Crystal record: RbAgCaH4 (I4mm)

This crystal was modelled from RbKCaH4 (I4mm) by replacing K by Ag.

We optimised the atoms and lattice with plane-wave r2SCAN in our DFT code, keeping the symmetry. We then ran G0W0@HSE06 (VASP) on the result. For comparison we relaxed it with PBEsol (our DFT code).

Computing times, on virtual CPUs of a shared AMD EPYC server
Method | k-points | One run
r2SCAN (our DFT code) | 6×6×6 | 34 s on 1 CPU
PBEsol (our DFT code) | 6×6×6 | 18 s on 1 CPU
OFR2 (VASP) | 6×6×6 | not given
HSE06 (our DFT code) | 4×4×4 | 41 s on 1 CPU
HISS+SOC (our DFT code) | 4×4×4 | 2.9 min on 2 CPUs
G0W0@HSE06 (VASP) | 4×4×4 | not given
evGW0@r2SCAN (VASP) | 4×4×4 | not given
G0W0+BSE (VASP) | 6×6×6 | not given
One run is the wall time to compute the 7-atom cell from scratch, at fixed geometry with those k-points, plus any analysis of its bands, orbitals and charges, which differs between methods. The time of a method with +BSE in its name includes its semilocal bands and screening, but not the run whose gap it borrows.

An atom moved by 0.8 Å as the cell relaxed, so its bonds may not be those that it was built with. The cell's proportions changed by 22% as it relaxed. A machine-learned potential finds that this structure, once disturbed, distorts and gains at least 188 meV per atom. The G0W0@HSE06 gap is rough, as its basis and k-mesh aren't fully converged.

The crystal is tetragonal (I4mm). Its primitive cell in JSON:
{"lattice_angstrom": [[0.0, 4.1379, 0.0], [0.0, 0.0, 4.1379], [7.6888, -2.0689, -2.0689]], "species": ["H", "H", "H", "H", "Ag", "Ca", "Rb"], "fractional": [[0.5413, 0.5413, 0.0825], [0.1844, 0.1844, 0.3688], [0.8699, 0.3699, 0.7397], [0.3699, 0.8699, 0.7397], [0.6525, 0.6525, 0.305], [0.3297, 0.3297, 0.6595], [0.0021, 0.0021, 0.0041]]}

Method | Band gap (eV) | Formation energy (eV/atom) | Volume per atom (Å³) | Harmonic-mean electron mass (m_e)
r2SCAN | 1.96 | −0.043 | 18.81 | 1.113
G0W0@HSE06 | 3.46 | n/a | n/a | n/a
PBEsol | 1.26 | 0.018 | 17.79 | 1.147

In r2SCAN the gap is indirect. The self-consistent evGW0@r2SCAN in the program VASP gives a band gap of 3.34 eV. Excitons were added by the Bethe-Salpeter equation (G0W0+BSE, in VASP), on r2SCAN bands moved rigidly to the gap of G0W0@HSE06. In tests, such excitons' binding energies lay 10 to 90% above those of published calculations. The ions are held still. In a polar crystal their screening weakens the real binding, at times severalfold if it is well under 1 eV. The equation's k-mesh and limited bands can put its refractive index 5% off, or 10% near the absorption edge. Too narrow a borrowed gap puts the excitons too low by as much, and an index too high. In G0W0+BSE, the lowest direct exciton's binding energy is 0.81 eV, the lowest bright exciton's energy is 3.14 eV and the mean refractive index at 589 nm is 2.20. The binding energy counts from the smallest direct gap, and that exciton is dark or weak.

At 0 K, r2SCAN finds it unstable, with imaginary vibration at the zone centre (down to 512i cm⁻¹).